Relaxed structures: Ga3AlN4

One point defect at a time was put into Ga3AlN4: Al-on-Ga antisite (site 1 of 3); O interstitial. The perfect cell has 32 atoms. Its lattice was held, and the atoms relaxed.

A neutral Al-on-Ga antisite (site 1 of 3) in Ga3AlN4 (Pm), 32-atom cell, relaxed in PBEsol (VASP):
32
Lattice="-5.1387 0 -5.4753 5.1425 0 -5.4788 5.1406 -6.3287 -0.0018" pbc="T T T"
N 1.969 -1.547 -10.058
Ga 2.567 -3.161 -9.128
N -0.624 0 -9.127
Ga 0 -3.164 -7.292
N 1.962 -3.167 -7.262
Ga 5.14 -3.165 -7.294
N -3.188 0 -7.267
Ga 0.008 0 -7.298
N 1.978 0 -7.306
Al 2.56 -4.752 -6.388
N 4.463 -4.75 -6.397
Al 7.701 -4.751 -6.4
Al -2.58 -1.577 -6.386
N -0.677 -1.579 -6.395
Al 2.561 -1.578 -6.399
N 4.463 -1.583 -6.392
N 1.967 -4.781 -4.581
Ga 5.129 -4.753 -4.571
Ga 0.009 -4.749 -4.573
N 7.083 -4.747 -4.605
Ga -0.012 -1.575 -4.57
N 1.943 -1.582 -4.604
Ga 5.149 -1.58 -4.575
N -0.622 -3.167 -3.65
Ga 2.565 -3.167 -3.651
N 4.518 -3.162 -3.652
Al -2.582 0 -3.647
N -0.677 0 -3.648
Ga 2.566 0 -3.649
N 1.96 -3.161 -1.785
Ga -0.012 0 -1.824
N 4.461 -4.746 -0.915

A neutral O interstitial in Ga3AlN4 (Pm), 32-atom cell, relaxed in PBEsol (VASP):
33
Lattice="-5.1387 0 -5.4753 5.1425 0 -5.4788 5.1406 -6.3287 -0.0018" pbc="T T T"
N 1.968 -1.587 -10.107
N -0.705 -0.004 -9.23
Ga 2.583 -3.142 -9.125
N 6.855 -5.909 -7.681
Ga 4.987 -6.275 -7.4
N 1.94 -6.322 -7.293
N 1.956 -3.155 -7.282
Ga 5.191 -3.196 -7.32
Ga 0.002 -3.147 -7.31
Al 2.529 -4.75 -6.444
N 4.417 -4.727 -6.401
Al 7.697 -4.698 -6.369
Al -2.571 -1.554 -6.416
N 4.533 -1.649 -6.396
N -0.655 -1.544 -6.425
O 2.229 -0.191 -6.445
Al 2.69 -1.848 -6.192
N 1.928 -4.714 -4.677
Ga -0.02 -4.747 -4.616
Ga 5.139 -4.74 -4.592
N 7.069 -4.692 -4.574
Ga 0.023 -1.6 -4.596
Ga 5.166 -1.594 -4.571
N 1.95 -1.692 -4.483
Ga 2.604 -6.306 -3.821
N -0.619 -3.174 -3.664
N 4.519 -3.172 -3.656
N -0.613 -0.015 -3.673
Ga 2.503 -0.007 -3.702
Ga 2.573 -3.239 -3.572
Ga -0.035 -0.018 -1.819
N 1.982 -3.122 -1.748
N 4.452 -4.73 -0.961
